Relaxed structures: Ta2WMo2

Films of Ta2WMo2 with (010) faces were cut to different thicknesses. Each has the bulk's composition, and bare surfaces. Indices refer to the conventional cell of the ordered crystal (Fmmm). The in-plane lattice was held at the bulk's, and all atoms relaxed.

Ta2WMo2 (Fmmm), relaxed in PBEsol (VASP):
{"group": "Fmmm", "cell": {"a": 3.185, "b": 4.556, "c": 22.366}, "sites": [["Mo", "8i", 0, 0, 0.2978], ["Ta", "8i", 0, 0, 0.1015], ["W", "4b", 0, 0, 0.5]]}

The (010) surface of Ta2WMo2 (Fmmm), 4.6 Å film, relaxed in PBEsol (VASP):
10
Lattice="11.2955 -0.0001 0 -0.449 3.1531 0 0 0 15.278" pbc="T T F"
Ta 8.888 1.266 6.477
Ta 1.959 1.887 6.477
W 0 0 6.611
Mo 4.378 0.623 6.679
Mo 6.468 2.53 6.679
Mo 6.693 0.953 8.599
Mo 4.154 2.2 8.599
W -0.224 1.577 8.667
Ta 2.183 0.311 8.801
Ta 8.663 2.842 8.801

The (010) surface of Ta2WMo2 (Fmmm), 6.8 Å film, relaxed in PBEsol (VASP):
15
Lattice="11.2955 -0.0001 0 -0.449 3.1531 0 0 0 17.5559" pbc="T T F"
Ta 8.838 1.258 6.456
Ta 2.009 1.895 6.456
W 0 0 6.604
Mo 4.473 0.637 6.621
Mo 6.374 2.516 6.621
Ta 2.23 0.318 8.778
Mo 6.629 0.944 8.778
W -0.224 1.577 8.778
Mo 4.218 2.209 8.778
Ta 8.616 2.835 8.778
Mo 4.473 0.637 10.935
Mo 6.374 2.516 10.935
W 0 0 10.952
Ta 8.838 1.258 11.1
Ta 2.009 1.895 11.1

The (010) surface of Ta2WMo2 (Fmmm), 9.1 Å film, relaxed in PBEsol (VASP):
20
Lattice="11.2955 -0.0001 0 -0.449 3.1531 0 0 0 19.8339" pbc="T T F"
Ta 8.83 1.257 6.471
Ta 2.017 1.896 6.471
W 0 0 6.618
Mo 4.462 0.635 6.627
Mo 6.384 2.518 6.627
Ta 2.234 0.318 8.758
Mo 6.613 0.942 8.775
W -0.224 1.577 8.768
Mo 4.233 2.211 8.775
Ta 8.612 2.835 8.758
W 0 0 11.066
Mo 4.458 0.635 11.059
Ta 8.837 1.258 11.076
Ta 2.01 1.895 11.076
Mo 6.389 2.518 11.059
Mo 6.609 0.941 13.207
W -0.224 1.577 13.216
Mo 4.238 2.212 13.207
Ta 2.241 0.319 13.363
Ta 8.605 2.834 13.363
